Relaxed structures: CrO

Biaxial strain was applied to CrO in the (001) plane. Positive strain is tensile. The atoms and the rest of the lattice relaxed, so that the only stress is the imposed one.

CrO (P42/mmc), spin-polarized, relaxed in r2SCAN (VASP):
{"group": "P4_2/mmc", "cell": {"a": 2.937, "c": 5.375}, "sites": [["Cr", "2d", 0, 0.5, 0.5], ["O", "2e", 0, 0, 0.25]]}

CrO (P42/mmc), spin-polarized, relaxed in SCAN (VASP):
{"group": "P4_2/mmc", "cell": {"a": 2.93, "c": 5.359}, "sites": [["Cr", "2d", 0, 0.5, 0.5], ["O", "2e", 0, 0, 0.25]]}

CrO (P42/mmc), -1.6% biaxial strain in the (001) plane, spin-polarized, relaxed in r2SCAN (VASP):
{"group": "P4_2/mmc", "cell": {"a": 2.89, "c": 5.439}, "sites": [["Cr", "2d", 0, 0.5, 0.5], ["O", "2e", 0, 0, 0.25]]}

CrO (P42/mmc), -1.6% biaxial strain in the (001) plane, spin-polarized, relaxed in SCAN (VASP):
{"group": "P4_2/mmc", "cell": {"a": 2.883, "c": 5.422}, "sites": [["Cr", "2d", 0, 0.5, 0.5], ["O", "2e", 0, 0, 0.25]]}

CrO (P42/mmc), -0.8% biaxial strain in the (001) plane, spin-polarized, relaxed in r2SCAN (VASP):
{"group": "P4_2/mmc", "cell": {"a": 2.914, "c": 5.407}, "sites": [["Cr", "2d", 0, 0.5, 0.5], ["O", "2e", 0, 0, 0.25]]}

CrO (P42/mmc), -0.8% biaxial strain in the (001) plane, spin-polarized, relaxed in SCAN (VASP):
{"group": "P4_2/mmc", "cell": {"a": 2.906, "c": 5.391}, "sites": [["Cr", "2d", 0, 0.5, 0.5], ["O", "2e", 0, 0, 0.25]]}

CrO (P42/mmc), +0.8% biaxial strain in the (001) plane, spin-polarized, relaxed in r2SCAN (VASP):
{"group": "P4_2/mmc", "cell": {"a": 2.961, "c": 5.344}, "sites": [["Cr", "2d", 0, 0.5, 0.5], ["O", "2e", 0, 0, 0.25]]}

CrO (P42/mmc), +0.8% biaxial strain in the (001) plane, spin-polarized, relaxed in PBEsol (VASP):
{"group": "P4_2/mmc", "cell": {"a": 2.847, "c": 5.397}, "sites": [["Cr", "2d", 0, 0.5, 0.5], ["O", "2e", 0, 0, 0.25]]}

CrO (P42/mmc), +0.8% biaxial strain in the (001) plane, spin-polarized, relaxed in SCAN (VASP):
{"group": "P4_2/mmc", "cell": {"a": 2.953, "c": 5.328}, "sites": [["Cr", "2d", 0, 0.5, 0.5], ["O", "2e", 0, 0, 0.25]]}

CrO (P42/mmc), +1.6% biaxial strain in the (001) plane, spin-polarized, relaxed in r2SCAN (VASP):
{"group": "P4_2/mmc", "cell": {"a": 2.984, "c": 5.313}, "sites": [["Cr", "2d", 0, 0.5, 0.5], ["O", "2e", 0, 0, 0.25]]}

CrO (P42/mmc), +1.6% biaxial strain in the (001) plane, spin-polarized, relaxed in PBEsol (VASP):
{"group": "P4_2/mmc", "cell": {"a": 2.869, "c": 5.36}, "sites": [["Cr", "2d", 0, 0.5, 0.5], ["O", "2e", 0, 0, 0.25]]}

CrO (P42/mmc), +1.6% biaxial strain in the (001) plane, spin-polarized, relaxed in SCAN (VASP):
{"group": "P4_2/mmc", "cell": {"a": 2.977, "c": 5.3}, "sites": [["Cr", "2d", 0, 0.5, 0.5], ["O", "2e", 0, 0, 0.25]]}

CrO (P42/mmc), +1.6% biaxial strain in the (001) plane, other dimensions held, spin-polarized, relaxed in r2SCAN (VASP):
{"group": "P4_2/mmc", "cell": {"a": 2.984, "c": 5.375}, "sites": [["Cr", "2d", 0, 0.5, 0.5], ["O", "2e", 0, 0, 0.25]]}

CrO (P42/mmc), +1.6% biaxial strain in the (001) plane, other dimensions held, spin-polarized, relaxed in PBEsol (VASP):
{"group": "P4_2/mmc", "cell": {"a": 2.869, "c": 5.434}, "sites": [["Cr", "2d", 0, 0.5, 0.5], ["O", "2e", 0, 0, 0.25]]}

CrO (P42/mmc), +1.6% biaxial strain in the (001) plane, other dimensions held, spin-polarized, relaxed in SCAN (VASP):
{"group": "P4_2/mmc", "cell": {"a": 2.977, "c": 5.359}, "sites": [["Cr", "2d", 0, 0.5, 0.5], ["O", "2e", 0, 0, 0.25]]}
